Hexagonal Ga2OSSe from first principles

Ga2OSSe was built from Fe2OSSe (P-6m2; itself made from Sc2O2S by substitution) by replacing Fe by Ga.

Method
rev-vdW-DF2: plane-wave DFT (VASP), gave the structure

Computing times, on virtual CPUs of a shared server
Method | k-points | One run
rev-vdW-DF2 (VASP) | 12×12×2 | 2 min on 8 CPUs
r2SCAN+rVV10 (VASP) | 12×12×2 | 24 min on 4 CPUs
One run is the wall time to compute the 10-atom cell from scratch, at fixed geometry with those k-points, plus any analysis of its bands, orbitals and charges, which differs between methods.

A machine-learned potential finds that this structure, once disturbed, distorts and gains at least 178 meV per atom. The density of states is a broadened average over interpolated bands, and can be 20% or more from the value at the Fermi level itself. The formation energy's elemental references include the S8 molecule.

Structure
The crystal is hexagonal (P-6m2). Its primitive cell in fractional coordinates:
a, b, c = 3.403, 3.403, 16.791 Å; α, β, γ = 90°, 90°, 120°
O 0.6667 0.3333 0.3614
O 0.6667 0.3333 0.6386
S 0 0 0
S 0 0 0.5
Ga 0.3333 0.6667 0.3982
Ga 0.6667 0.3333 0.8988
Ga 0.6667 0.3333 0.1012
Ga 0.3333 0.6667 0.6018
Se 0.3333 0.6667 0.8128
Se 0.3333 0.6667 0.1872

Properties
Method | Formation energy (eV/atom) | Volume per atom (Å³) | Density of states at E_F (states/eV per atom)
rev-vdW-DF2 | −0.755 | 16.83 | 0.14

It has no band gap in rev-vdW-DF2.